Relaxed structures: K2SrTa2O7

In K2SrTa2O7, every Sr atom was replaced by Ca, Ba or Pb. Each began in the structure of K2SrTa2O7, and the atoms and the lattice relaxed within its symmetry.

K2SrTa2O7 (I4/mmm), relaxed in LDA (our DFT code):
{"group": "I4/mmm", "cell": {"a": 3.935, "c": 21.335}, "sites": [["K", "4e", 0, 0, 0.1933], ["O", "2b", 0, 0, 0.5], ["O", "4e", 0, 0, 0.3161], ["O", "8g", 0, 0.5, 0.0879], ["Sr", "2a", 0, 0, 0], ["Ta", "4e", 0, 0, 0.4027]]}

K2CaTa2O7 (I4/mmm), unstable to distortion according to a learned potential, relaxed in HSE06 (our DFT code):
{"group": "I4/mmm", "cell": {"a": 3.956, "c": 21.754}, "sites": [["Ca", "2a", 0, 0, 0], ["K", "4e", 0, 0, 0.1934], ["O", "2b", 0, 0, 0.5], ["O", "4e", 0, 0, 0.3201], ["O", "8g", 0, 0.5, 0.0846], ["Ta", "4e", 0, 0, 0.4054]]}

K2CaTa2O7 (I4/mmm), unstable to distortion according to a learned potential, relaxed in PBEsol (VASP):
{"group": "I4/mmm", "cell": {"a": 3.956, "c": 21.621}, "sites": [["Ca", "2a", 0, 0, 0], ["K", "4e", 0, 0, 0.1931], ["O", "2b", 0, 0, 0.5], ["O", "4e", 0, 0, 0.3184], ["O", "8g", 0, 0.5, 0.085], ["Ta", "4e", 0, 0, 0.4049]]}

K2CaTa2O7 (I4/mmm), unstable to distortion according to a learned potential, relaxed in LDA (our DFT code):
{"group": "I4/mmm", "cell": {"a": 3.915, "c": 21.24}, "sites": [["Ca", "2a", 0, 0, 0], ["K", "4e", 0, 0, 0.1933], ["O", "2b", 0, 0, 0.5], ["O", "4e", 0, 0, 0.3168], ["O", "8g", 0, 0.5, 0.0853], ["Ta", "4e", 0, 0, 0.4041]]}

K2BaTa2O7 (I4/mmm), relaxed in HSE06 (our DFT code):
{"group": "I4/mmm", "cell": {"a": 4.007, "c": 22.029}, "sites": [["Ba", "2a", 0, 0, 0], ["K", "4e", 0, 0, 0.1934], ["O", "2b", 0, 0, 0.5], ["O", "4e", 0, 0, 0.3183], ["O", "8g", 0, 0.5, 0.0909], ["Ta", "4e", 0, 0, 0.4016]]}

K2BaTa2O7 (I4/mmm), relaxed in PBEsol (VASP):
{"group": "I4/mmm", "cell": {"a": 4.004, "c": 21.87}, "sites": [["Ba", "2a", 0, 0, 0], ["K", "4e", 0, 0, 0.1931], ["O", "2b", 0, 0, 0.5], ["O", "4e", 0, 0, 0.3167], ["O", "8g", 0, 0.5, 0.091], ["Ta", "4e", 0, 0, 0.4015]]}

K2BaTa2O7 (I4/mmm), relaxed in LDA (our DFT code):
{"group": "I4/mmm", "cell": {"a": 3.966, "c": 21.493}, "sites": [["Ba", "2a", 0, 0, 0], ["K", "4e", 0, 0, 0.1933], ["O", "2b", 0, 0, 0.5], ["O", "4e", 0, 0, 0.315], ["O", "8g", 0, 0.5, 0.0917], ["Ta", "4e", 0, 0, 0.4005]]}

K2PbTa2O7 (I4/mmm), relaxed in PBEsol (VASP):
{"group": "I4/mmm", "cell": {"a": 3.985, "c": 21.781}, "sites": [["K", "4e", 0, 0, 0.193], ["O", "2b", 0, 0, 0.5], ["O", "4e", 0, 0, 0.3173], ["O", "8g", 0, 0.5, 0.0898], ["Pb", "2a", 0, 0, 0], ["Ta", "4e", 0, 0, 0.4026]]}

K2PbTa2O7 (I4/mmm), relaxed in r2SCAN (our DFT code):
{"group": "I4/mmm", "cell": {"a": 3.989, "c": 21.85}, "sites": [["K", "4e", 0, 0, 0.1931], ["O", "2b", 0, 0, 0.5], ["O", "4e", 0, 0, 0.3177], ["O", "8g", 0, 0.5, 0.09], ["Pb", "2a", 0, 0, 0], ["Ta", "4e", 0, 0, 0.4023]]}

K2PbTa2O7 (I4/mmm), relaxed in LDA (our DFT code):
{"group": "I4/mmm", "cell": {"a": 3.947, "c": 21.401}, "sites": [["K", "4e", 0, 0, 0.1932], ["O", "2b", 0, 0, 0.5], ["O", "4e", 0, 0, 0.3155], ["O", "8g", 0, 0.5, 0.0904], ["Pb", "2a", 0, 0, 0], ["Ta", "4e", 0, 0, 0.4016]]}

K2BaTa2O7 (I4/mmm), held on the lattice of K2SrTa2O7, relaxed in HSE06 (our DFT code):
{"group": "I4/mmm", "cell": {"a": 3.976, "c": 21.854}, "sites": [["Ba", "2a", 0, 0, 0], ["K", "4e", 0, 0, 0.1942], ["O", "2b", 0, 0, 0.5], ["O", "4e", 0, 0, 0.3168], ["O", "8g", 0, 0.5, 0.0915], ["Ta", "4e", 0, 0, 0.4008]]}

K2BaTa2O7 (I4/mmm), held on the lattice of K2SrTa2O7, relaxed in PBEsol (VASP):
{"group": "I4/mmm", "cell": {"a": 3.976, "c": 21.719}, "sites": [["Ba", "2a", 0, 0, 0], ["K", "4e", 0, 0, 0.1937], ["O", "2b", 0, 0, 0.5], ["O", "4e", 0, 0, 0.3154], ["O", "8g", 0, 0.5, 0.0914], ["Ta", "4e", 0, 0, 0.4007]]}

K2BaTa2O7 (I4/mmm), held on the lattice of K2SrTa2O7, relaxed in LDA (our DFT code):
{"group": "I4/mmm", "cell": {"a": 3.935, "c": 21.336}, "sites": [["Ba", "2a", 0, 0, 0], ["K", "4e", 0, 0, 0.1936], ["O", "2b", 0, 0, 0.5], ["O", "4e", 0, 0, 0.3137], ["O", "8g", 0, 0.5, 0.0921], ["Ta", "4e", 0, 0, 0.3998]]}
